Relaxed structures: CuCo3Ni2S8

In CuCo3Ni2S8, one Ni atom in 4 (4-fold site) was replaced by Mn or Cd. All runs used one cell of 28 atoms, in which the atoms and the lattice relaxed.

CuCo3Ni2S8 (R3m), relaxed in PBEsol (our DFT code):
{"group": "R3m", "cell": {"a": 6.551, "c": 16.164}, "sites": [["Co", "9b", 0.0004, 0.5002, 0.1258], ["Cu", "3a", 0, 0, 0.9998], ["Ni", "3a", 0, 0, 0.2513], ["Ni", "3a", 0, 0, 0.6252], ["S", "3a", 0, 0, 0.3858], ["S", "3a", 0, 0, 0.8632], ["S", "9b", 0.031, 0.5155, 0.3811], ["S", "9b", 0.1782, 0.3565, 0.2045]]}

CuCo3Ni2S8 (R3m), relaxed in SG4 (VASP):
{"group": "R3m", "cell": {"a": 6.538, "c": 16.15}, "sites": [["Co", "9b", 0.1669, 0.3338, 0.2075], ["Cu", "3a", 0, 0, 0.0004], ["Ni", "3a", 0, 0, 0.3749], ["Ni", "3a", 0, 0, 0.7485], ["S", "3a", 0, 0, 0.1369], ["S", "3a", 0, 0, 0.6141], ["S", "9b", 0.0233, 0.5117, 0.1289], ["S", "9b", 0.1823, 0.3647, 0.9521]]}

Mn substituting for Ni (4-fold site) in CuCo3Ni2S8 (R3m), 1 in 4, spin-polarized, relaxed in PBEsol (our DFT code):
28
Lattice="-6.5678 0 0 3.2839 -5.6879 0 3.2839 -1.896 10.8181" pbc="T T T"
Cu 3.284 -5.688 0.006
Ni -3.284 -1.896 0.652
Mn 0 -3.792 1.327
S 0 -5.816 2.104
S -1.753 -2.78 2.104
S 1.753 -2.78 2.104
S 3.284 -5.688 2.233
Co -3.284 -3.799 3.398
Co -4.932 -0.945 3.398
Co -1.636 -0.945 3.398
S -1.8 -4.831 4.639
S 1.8 -4.831 4.639
S -3.284 -1.896 4.569
S 0 -1.714 4.639
Cu 0 -3.792 5.407
Ni 3.284 -5.688 6.09
Ni -3.284 -1.896 6.74
S 1.753 -6.572 7.491
S 4.815 -6.572 7.491
S 3.284 -3.92 7.491
S 0 -3.792 7.622
Co -1.632 -4.734 8.753
Co 1.632 -4.734 8.753
Co 0 -1.907 8.753
S 3.284 -5.688 9.956
S 0 -5.507 10.029
S -1.485 -2.934 10.029
S 1.485 -2.934 10.029

Mn substituting for Ni (4-fold site) in CuCo3Ni2S8 (R3m), 1 in 4, spin-polarized, relaxed in r2SCAN (our DFT code) (doubtful):
28
Lattice="-6.686 0 0 3.343 -5.7903 0 3.343 -1.9301 11.011" pbc="T T T"
Cu 3.343 -5.79 0.017
Ni -3.343 -1.93 0.65
Mn 0 -3.86 1.325
S 0 -6.001 2.168
S -1.854 -2.79 2.168
S 1.854 -2.79 2.168
S 3.343 -5.79 2.286
Co -3.343 -3.869 3.476
Co -5.022 -0.96 3.476
Co -1.664 -0.96 3.476
S -1.832 -4.918 4.734
S 1.832 -4.918 4.734
S -3.343 -1.93 4.672
S 0 -1.745 4.734
Cu 0 -3.86 5.498
Ni 3.343 -5.79 6.187
Ni -3.343 -1.93 6.873
S 1.793 -6.685 7.619
S 4.893 -6.685 7.619
S 3.343 -4 7.619
S 0 -3.86 7.744
Co -1.656 -4.816 8.898
Co 1.656 -4.816 8.898
Co 0 -1.948 8.898
S 3.343 -5.79 10.035
S 0 -5.602 10.205
S -1.509 -2.989 10.205
S 1.509 -2.989 10.205

Cd substituting for Ni (4-fold site) in CuCo3Ni2S8 (R3m), 1 in 4, relaxed in PBEsol (our DFT code):
28
Lattice="-6.6659 0 0 3.333 -5.7729 0 3.333 -1.9243 10.8861" pbc="T T T"
Cu 3.333 -5.773 0.005
Ni -3.333 -1.924 0.66
Cd 0 -3.849 1.26
S 0 -6.072 2.216
S -1.926 -2.737 2.216
S 1.926 -2.737 2.216
S 3.333 -5.773 2.293
Co -3.333 -3.846 3.485
Co -4.998 -0.963 3.485
Co -1.668 -0.963 3.485
S -1.827 -4.903 4.7
S 1.827 -4.903 4.7
S -3.333 -1.924 4.657
S 0 -1.739 4.7
Cu 0 -3.849 5.415
Ni 3.333 -5.773 6.14
Ni -3.333 -1.924 6.812
S 1.77 -6.675 7.517
S 4.895 -6.675 7.517
S 3.333 -3.969 7.517
S 0 -3.849 7.639
Co -1.648 -4.8 8.737
Co 1.648 -4.8 8.737
Co 0 -1.945 8.737
S 3.333 -5.773 9.751
S 0 -5.575 10.071
S -1.495 -2.985 10.071
S 1.495 -2.985 10.071

Cd substituting for Ni (4-fold site) in CuCo3Ni2S8 (R3m), 1 in 4, relaxed in SG4 (VASP):
28
Lattice="-6.655 0 0 3.3275 -5.7634 0 3.3275 -1.9211 10.8761" pbc="T T T"
Cu 3.327 -5.763 0.007
Ni -3.327 -1.921 0.658
Cd 0 -3.842 1.254
S 0 -6.065 2.217
S -1.925 -2.731 2.217
S 1.925 -2.731 2.217
S 3.327 -5.763 2.295
Co -3.327 -3.841 3.484
Co -4.99 -0.961 3.484
Co -1.665 -0.961 3.484
S -1.826 -4.896 4.697
S 1.826 -4.896 4.697
S -3.327 -1.921 4.652
S 0 -1.734 4.697
Cu 0 -3.842 5.409
Ni 3.327 -5.763 6.136
Ni -3.327 -1.921 6.805
S 1.769 -6.663 7.51
S 4.886 -6.663 7.51
S 3.327 -3.963 7.51
S 0 -3.842 7.632
Co -1.644 -4.792 8.728
Co 1.644 -4.792 8.728
Co 0 -1.943 8.728
S 3.327 -5.763 9.736
S 0 -5.564 10.059
S -1.491 -2.981 10.059
S 1.491 -2.981 10.059

Cd substituting for Ni (4-fold site) in CuCo3Ni2S8 (R3m), 1 in 4, relaxed in r2SCAN (our DFT code):
28
Lattice="-6.7317 0 0 3.3659 -5.8299 0 3.3659 -1.9433 11.0237" pbc="T T T"
Cu 3.366 -5.83 0.007
Ni -3.366 -1.943 0.673
Cd 0 -3.887 1.27
S 0 -6.12 2.233
S -1.934 -2.77 2.233
S 1.934 -2.77 2.233
S 3.366 -5.83 2.307
Co -3.366 -3.887 3.518
Co -5.049 -0.972 3.518
Co -1.683 -0.972 3.518
S -3.366 -1.943 4.722
S -1.841 -4.95 4.759
S 1.841 -4.95 4.759
S 0 -1.76 4.759
Cu 0 -3.887 5.495
Ni 3.366 -5.83 6.202
Ni -3.366 -1.943 6.896
S 1.79 -6.74 7.602
S 4.941 -6.74 7.602
S 3.366 -4.011 7.602
S 0 -3.887 7.735
Co -1.664 -4.847 8.863
Co 1.664 -4.847 8.863
Co 0 -1.966 8.863
S 3.366 -5.83 9.895
S 0 -5.638 10.214
S -1.516 -3.011 10.214
S 1.516 -3.011 10.214
